Relaxed structures: Cu4Hg2SiGeS8

A uniaxial stress strained Cu4Hg2SiGeS8 along [100]. Positive strain is tensile. Indices refer to the conventional cell of the ordered crystal (Pm). The atoms and the rest of the lattice relaxed, so that the only stress is the imposed one.

Cu4Hg2SiGeS8 (Pm), -1% uniaxial strain along [100], relaxed in HSE06:
{"group": "Pm", "cell": {"a": 6.252, "b": 7.701, "c": 6.575, "beta": 90.07}, "sites": [["Cu", "2c", 0.0008, 0.2506, 0.1746], ["Cu", "2c", 0.4999, 0.2543, 0.8272], ["Ge", "1a", 0.0029, 0, 0.6783], ["Hg", "1a", 0.5008, 0, 0.3444], ["Hg", "1b", 0.0002, 0.5, 0.6521], ["S", "1a", 0.0937, 0, 0.3496], ["S", "1a", 0.6473, 0, 0.7063], ["S", "1b", 0.1634, 0.5, 0.2964], ["S", "1b", 0.5943, 0.5, 0.6361], ["S", "2c", 0.1319, 0.2303, 0.8434], ["S", "2c", 0.6301, 0.279, 0.1628], ["Si", "1b", 0.505, 0.5, 0.321]]}

Cu4Hg2SiGeS8 (Pm), -1% uniaxial strain along [100], relaxed in PBEsol:
{"group": "Pm", "cell": {"a": 6.176, "b": 7.617, "c": 6.468, "beta": 90.06}, "sites": [["Cu", "2c", 0.0013, 0.251, 0.1722], ["Cu", "2c", 0.5006, 0.2542, 0.8299], ["Ge", "1a", 0.0038, 0, 0.6773], ["Hg", "1a", 0.4981, 0, 0.3468], ["Hg", "1b", 0.9972, 0.5, 0.6511], ["S", "1a", 0.0898, 0, 0.3377], ["S", "1a", 0.6411, 0, 0.7135], ["S", "1b", 0.1581, 0.5, 0.29], ["S", "1b", 0.5896, 0.5, 0.6452], ["S", "2c", 0.1376, 0.2334, 0.8479], ["S", "2c", 0.6355, 0.2767, 0.1588], ["Si", "1b", 0.5053, 0.5, 0.3208]]}

Cu4Hg2SiGeS8 (Pm), -1% uniaxial strain along [100], relaxed in r2SCAN:
{"group": "Pm", "cell": {"a": 6.227, "b": 7.681, "c": 6.513, "beta": 90.05}, "sites": [["Cu", "2c", 0.0018, 0.2508, 0.1728], ["Cu", "2c", 0.5002, 0.2536, 0.829], ["Ge", "1a", 0.0033, 0, 0.6786], ["Hg", "1a", 0.4978, 0, 0.3446], ["Hg", "1b", 0.9964, 0.5, 0.6531], ["S", "1a", 0.0889, 0, 0.3428], ["S", "1a", 0.6449, 0, 0.7123], ["S", "1b", 0.1618, 0.5, 0.2912], ["S", "1b", 0.5888, 0.5, 0.6409], ["S", "2c", 0.1366, 0.2309, 0.8462], ["S", "2c", 0.6346, 0.279, 0.1603], ["Si", "1b", 0.5049, 0.5, 0.3198]]}

Cu4Hg2SiGeS8 (Pm), -0.5% uniaxial strain along [100], relaxed in HSE06:
{"group": "Pm", "cell": {"a": 6.283, "b": 7.691, "c": 6.566, "beta": 90.07}, "sites": [["Cu", "2c", 0.0001, 0.2509, 0.1744], ["Cu", "2c", 0.4992, 0.2541, 0.8273], ["Ge", "1a", 0.0028, 0, 0.6783], ["Hg", "1a", 0.4995, 0, 0.3449], ["Hg", "1b", 0.999, 0.5, 0.6517], ["S", "1a", 0.0942, 0, 0.3493], ["S", "1a", 0.6485, 0, 0.7064], ["S", "1b", 0.1649, 0.5, 0.2964], ["S", "1b", 0.5947, 0.5, 0.6364], ["S", "2c", 0.1324, 0.2305, 0.8432], ["S", "2c", 0.6305, 0.2788, 0.163], ["Si", "1b", 0.5051, 0.5, 0.321]]}

Cu4Hg2SiGeS8 (Pm), -0.5% uniaxial strain along [100], relaxed in PBEsol:
{"group": "Pm", "cell": {"a": 6.207, "b": 7.605, "c": 6.46, "beta": 90.07}, "sites": [["Cu", "2c", 0.0007, 0.2512, 0.1721], ["Cu", "2c", 0.4997, 0.254, 0.83], ["Ge", "1a", 0.0036, 0, 0.6774], ["Hg", "1a", 0.4968, 0, 0.3471], ["Hg", "1b", 0.9959, 0.5, 0.6507], ["S", "1a", 0.0903, 0, 0.3376], ["S", "1a", 0.6422, 0, 0.7135], ["S", "1b", 0.1596, 0.5, 0.2901], ["S", "1b", 0.5901, 0.5, 0.6455], ["S", "2c", 0.1381, 0.2336, 0.8478], ["S", "2c", 0.636, 0.2765, 0.1589], ["Si", "1b", 0.5054, 0.5, 0.3207]]}

Cu4Hg2SiGeS8 (Pm), -0.5% uniaxial strain along [100], relaxed in r2SCAN:
{"group": "Pm", "cell": {"a": 6.259, "b": 7.669, "c": 6.504, "beta": 90.06}, "sites": [["Cu", "2c", 0.0012, 0.2511, 0.1726], ["Cu", "2c", 0.4994, 0.2533, 0.8292], ["Ge", "1a", 0.0031, 0, 0.6787], ["Hg", "1a", 0.4963, 0, 0.345], ["Hg", "1b", 0.9949, 0.5, 0.6526], ["S", "1a", 0.0893, 0, 0.3426], ["S", "1a", 0.6461, 0, 0.7123], ["S", "1b", 0.1633, 0.5, 0.2913], ["S", "1b", 0.5892, 0.5, 0.6412], ["S", "2c", 0.1371, 0.2311, 0.8459], ["S", "2c", 0.6352, 0.2788, 0.1605], ["Si", "1b", 0.5051, 0.5, 0.3198]]}

Cu4Hg2SiGeS8 (Pm), +0.5% uniaxial strain along [100], relaxed in HSE06:
{"group": "Pm", "cell": {"a": 6.346, "b": 7.671, "c": 6.549, "beta": 90.07}, "sites": [["Cu", "2c", 0.4977, 0.2536, 0.8276], ["Cu", "2c", 0.9989, 0.2515, 0.1741], ["Ge", "1a", 0.0026, 0, 0.6782], ["Hg", "1a", 0.497, 0, 0.3458], ["Hg", "1b", 0.9964, 0.5, 0.6508], ["S", "1a", 0.0951, 0, 0.3488], ["S", "1a", 0.651, 0, 0.7064], ["S", "1b", 0.1678, 0.5, 0.2966], ["S", "1b", 0.5956, 0.5, 0.637], ["S", "2c", 0.1332, 0.2308, 0.8427], ["S", "2c", 0.6313, 0.2784, 0.1633], ["Si", "1b", 0.5052, 0.5, 0.3211]]}

Cu4Hg2SiGeS8 (Pm), +0.5% uniaxial strain along [100], relaxed in PBEsol:
{"group": "Pm", "cell": {"a": 6.269, "b": 7.582, "c": 6.442, "beta": 90.08}, "sites": [["Cu", "2c", 0.4981, 0.2535, 0.8303], ["Cu", "2c", 0.9994, 0.2518, 0.1718], ["Ge", "1a", 0.0032, 0, 0.6775], ["Hg", "1a", 0.4941, 0, 0.3476], ["Hg", "1b", 0.9932, 0.5, 0.6498], ["S", "1a", 0.0912, 0, 0.3374], ["S", "1a", 0.6443, 0, 0.7134], ["S", "1b", 0.1625, 0.5, 0.2903], ["S", "1b", 0.5911, 0.5, 0.646], ["S", "2c", 0.1391, 0.2339, 0.8475], ["S", "2c", 0.6372, 0.2761, 0.1591], ["Si", "1b", 0.5056, 0.5, 0.3206]]}

Cu4Hg2SiGeS8 (Pm), +0.5% uniaxial strain along [100], relaxed in r2SCAN:
{"group": "Pm", "cell": {"a": 6.322, "b": 7.647, "c": 6.487, "beta": 90.07}, "sites": [["Cu", "2c", 0.4978, 0.2528, 0.8295], ["Cu", "2c", 0, 0.2517, 0.1723], ["Ge", "1a", 0.0029, 0, 0.6788], ["Hg", "1a", 0.4935, 0, 0.3458], ["Hg", "1b", 0.992, 0.5, 0.6515], ["S", "1a", 0.0901, 0, 0.3422], ["S", "1a", 0.6484, 0, 0.7121], ["S", "1b", 0.1663, 0.5, 0.2916], ["S", "1b", 0.5901, 0.5, 0.6419], ["S", "2c", 0.1381, 0.2315, 0.8456], ["S", "2c", 0.6362, 0.2784, 0.1608], ["Si", "1b", 0.5054, 0.5, 0.3197]]}

Cu4Hg2SiGeS8 (Pm), +1% uniaxial strain along [100], relaxed in HSE06:
{"group": "Pm", "cell": {"a": 6.378, "b": 7.661, "c": 6.54, "beta": 90.07}, "sites": [["Cu", "2c", 0.497, 0.2533, 0.8277], ["Cu", "2c", 0.9983, 0.2518, 0.1739], ["Ge", "1a", 0.0025, 0, 0.6782], ["Hg", "1a", 0.4958, 0, 0.3462], ["Hg", "1b", 0.9952, 0.5, 0.6503], ["S", "1a", 0.0956, 0, 0.3486], ["S", "1a", 0.6522, 0, 0.7064], ["S", "1b", 0.1693, 0.5, 0.2967], ["S", "1b", 0.5961, 0.5, 0.6373], ["S", "2c", 0.1335, 0.231, 0.8425], ["S", "2c", 0.6317, 0.2783, 0.1635], ["Si", "1b", 0.5053, 0.5, 0.3211]]}

Cu4Hg2SiGeS8 (Pm), +1% uniaxial strain along [100], relaxed in PBEsol:
{"group": "Pm", "cell": {"a": 6.301, "b": 7.571, "c": 6.433, "beta": 90.08}, "sites": [["Cu", "2c", 0.4973, 0.2533, 0.8304], ["Cu", "2c", 0.9989, 0.2522, 0.1717], ["Ge", "1a", 0.0031, 0, 0.6776], ["Hg", "1a", 0.4927, 0, 0.3479], ["Hg", "1b", 0.9919, 0.5, 0.6494], ["S", "1a", 0.0916, 0, 0.3372], ["S", "1a", 0.6454, 0, 0.7132], ["S", "1b", 0.164, 0.5, 0.2905], ["S", "1b", 0.5916, 0.5, 0.6462], ["S", "2c", 0.1396, 0.2341, 0.8474], ["S", "2c", 0.6378, 0.2759, 0.1592], ["Si", "1b", 0.5058, 0.5, 0.3205]]}

Cu4Hg2SiGeS8 (Pm), +1% uniaxial strain along [100], relaxed in r2SCAN:
{"group": "Pm", "cell": {"a": 6.353, "b": 7.635, "c": 6.479, "beta": 90.07}, "sites": [["Cu", "2c", 0.497, 0.2525, 0.8296], ["Cu", "2c", 0.9994, 0.2521, 0.1722], ["Ge", "1a", 0.0028, 0, 0.6789], ["Hg", "1a", 0.492, 0, 0.3461], ["Hg", "1b", 0.9906, 0.5, 0.651], ["S", "1a", 0.0905, 0, 0.342], ["S", "1a", 0.6496, 0, 0.712], ["S", "1b", 0.1679, 0.5, 0.2917], ["S", "1b", 0.5905, 0.5, 0.6421], ["S", "2c", 0.1386, 0.2318, 0.8454], ["S", "2c", 0.6367, 0.2782, 0.161], ["Si", "1b", 0.5056, 0.5, 0.3197]]}

Cu4Hg2SiGeS8 (Pm), +1% uniaxial strain along [100], other dimensions held, relaxed in HSE06:
{"group": "Pm", "cell": {"a": 6.378, "b": 7.681, "c": 6.557, "beta": 90.07}, "sites": [["Cu", "2c", 0.4971, 0.2532, 0.8277], ["Cu", "2c", 0.9987, 0.2517, 0.1739], ["Ge", "1a", 0.0026, 0, 0.678], ["Hg", "1a", 0.4965, 0, 0.346], ["Hg", "1b", 0.9956, 0.5, 0.6505], ["S", "1a", 0.0957, 0, 0.3488], ["S", "1a", 0.6519, 0, 0.7061], ["S", "1b", 0.1688, 0.5, 0.2969], ["S", "1b", 0.5959, 0.5, 0.637], ["S", "2c", 0.1332, 0.2308, 0.8423], ["S", "2c", 0.6313, 0.2785, 0.1637], ["Si", "1b", 0.5052, 0.5, 0.3213]]}

Cu4Hg2SiGeS8 (Pm), +1% uniaxial strain along [100], other dimensions held, relaxed in PBEsol:
{"group": "Pm", "cell": {"a": 6.301, "b": 7.594, "c": 6.451, "beta": 90.07}, "sites": [["Cu", "2c", 0.4976, 0.2533, 0.8303], ["Cu", "2c", 0.9994, 0.252, 0.1718], ["Ge", "1a", 0.003, 0, 0.6777], ["Hg", "1a", 0.4933, 0, 0.3477], ["Hg", "1b", 0.9926, 0.5, 0.6499], ["S", "1a", 0.0914, 0, 0.3375], ["S", "1a", 0.6449, 0, 0.7131], ["S", "1b", 0.1634, 0.5, 0.2906], ["S", "1b", 0.5913, 0.5, 0.6458], ["S", "2c", 0.1393, 0.2339, 0.8474], ["S", "2c", 0.6374, 0.2762, 0.1592], ["Si", "1b", 0.5056, 0.5, 0.3204]]}

Cu4Hg2SiGeS8 (Pm), +1% uniaxial strain along [100], other dimensions held, relaxed in r2SCAN:
{"group": "Pm", "cell": {"a": 6.353, "b": 7.658, "c": 6.496, "beta": 90.06}, "sites": [["Cu", "2c", 0.4973, 0.2526, 0.8294], ["Cu", "2c", 0.9999, 0.2519, 0.1722], ["Ge", "1a", 0.0028, 0, 0.6789], ["Hg", "1a", 0.4928, 0, 0.3462], ["Hg", "1b", 0.9914, 0.5, 0.6514], ["S", "1a", 0.0904, 0, 0.3424], ["S", "1a", 0.6492, 0, 0.7121], ["S", "1b", 0.1674, 0.5, 0.2918], ["S", "1b", 0.5903, 0.5, 0.6416], ["S", "2c", 0.1382, 0.2315, 0.8454], ["S", "2c", 0.6363, 0.2784, 0.161], ["Si", "1b", 0.5055, 0.5, 0.3196]]}
